Relaxed structures: ZrNi2Si2

In ZrNi2Si2, every Ni atom was replaced by Co, Cu or Ru. Each began in the structure of ZrNi2Si2, and the atoms and the lattice relaxed within its symmetry.

ZrRu2Si2 (I4/mmm), held on the lattice of ZrNi2Si2, relaxed in r2SCAN:
{"group": "I4/mmm", "cell": {"a": 3.751, "c": 9.642}, "sites": [["Ru", "4d", 0, 0.5, 0.25], ["Si", "4e", 0, 0, 0.3844], ["Zr", "2a", 0, 0, 0]]}

ZrRu2Si2 (I4/mmm), held on the lattice of ZrNi2Si2, relaxed in PBEsol:
{"group": "I4/mmm", "cell": {"a": 3.73, "c": 9.636}, "sites": [["Ru", "4d", 0, 0.5, 0.25], ["Si", "4e", 0, 0, 0.3853], ["Zr", "2a", 0, 0, 0]]}
